Relaxed structures: CoSi2

Biaxial strain was applied to CoSi2 in the (001) plane. Positive strain is tensile. The atoms and the rest of the lattice relaxed, so that the only stress is the imposed one.

CoSi2 (Fm-3m), +1.5% biaxial strain in the (001) plane, relaxed in PBEsol (GPAW):
{"group": "I4/mmm", "cell": {"a": 3.823, "c": 5.235}, "sites": [["Co", "2a", 0, 0, 0], ["Si", "4d", 0, 0.5, 0.25]]}

CoSi2 (Fm-3m), +3% biaxial strain in the (001) plane, relaxed in PBEsol (GPAW):
{"group": "I4/mmm", "cell": {"a": 3.879, "c": 5.155}, "sites": [["Co", "2a", 0, 0, 0], ["Si", "4d", 0, 0.5, 0.25]]}

CoSi2 (Fm-3m), +3% biaxial strain in the (001) plane, other dimensions held, relaxed in PBEsol (GPAW):
{"group": "I4/mmm", "cell": {"a": 3.879, "c": 5.327}, "sites": [["Co", "2a", 0, 0, 0], ["Si", "4d", 0, 0.5, 0.25]]}
